Relaxed structures: AgAuS

In AgAuS, every S atom was replaced by Se or Te. Each began in the structure of AgAuS, and the atoms and the lattice relaxed within its symmetry.

AgAuSe (Cmcm), held on the lattice of AgAuS, relaxed in PBEsol (VASP):
{"group": "Cmcm", "cell": {"a": 4.459, "b": 7.173, "c": 7.461}, "sites": [["Ag", "4a", 0, 0, 0], ["Au", "4c", 0, 0.3941, 0.25], ["Se", "4c", 0, 0.2456, 0.75]]}
